Relaxed structures: V6Cu2CO

Biaxial strain was applied to V6Cu2CO in the (001) plane. Positive strain is tensile. The atoms and the rest of the lattice relaxed, so that the only stress is the imposed one.

V6Cu2CO (P4/mmm), -1.5% biaxial strain in the (001) plane, relaxed in PBE (VASP):
{"group": "P4/mmm", "cell": {"a": 3.867, "c": 7.922}, "sites": [["C", "1d", 0.5, 0.5, 0.5], ["Cu", "2g", 0, 0, 0.2517], ["O", "1c", 0.5, 0.5, 0], ["V", "2e", 0, 0.5, 0.5], ["V", "2f", 0, 0.5, 0], ["V", "2h", 0.5, 0.5, 0.2507]]}

V6Cu2CO (P4/mmm), +1.5% biaxial strain in the (001) plane, relaxed in PBE (VASP):
{"group": "P4/mmm", "cell": {"a": 3.984, "c": 7.746}, "sites": [["C", "1d", 0.5, 0.5, 0.5], ["Cu", "2g", 0, 0, 0.2507], ["O", "1c", 0.5, 0.5, 0], ["V", "2e", 0, 0.5, 0.5], ["V", "2f", 0, 0.5, 0], ["V", "2h", 0.5, 0.5, 0.2497]]}

V6Cu2CO (P4/mmm), +3% biaxial strain in the (001) plane, relaxed in PBE (VASP):
{"group": "P4/mmm", "cell": {"a": 4.043, "c": 7.666}, "sites": [["C", "1d", 0.5, 0.5, 0.5], ["Cu", "2g", 0, 0, 0.2505], ["O", "1c", 0.5, 0.5, 0], ["V", "2e", 0, 0.5, 0.5], ["V", "2f", 0, 0.5, 0], ["V", "2h", 0.5, 0.5, 0.2496]]}

V6Cu2CO (P4/mmm), +3% biaxial strain in the (001) plane, other dimensions held, relaxed in PBE (VASP):
{"group": "P4/mmm", "cell": {"a": 4.043, "c": 7.834}, "sites": [["C", "1d", 0.5, 0.5, 0.5], ["Cu", "2g", 0, 0, 0.2505], ["O", "1c", 0.5, 0.5, 0], ["V", "2e", 0, 0.5, 0.5], ["V", "2f", 0, 0.5, 0], ["V", "2h", 0.5, 0.5, 0.2499]]}
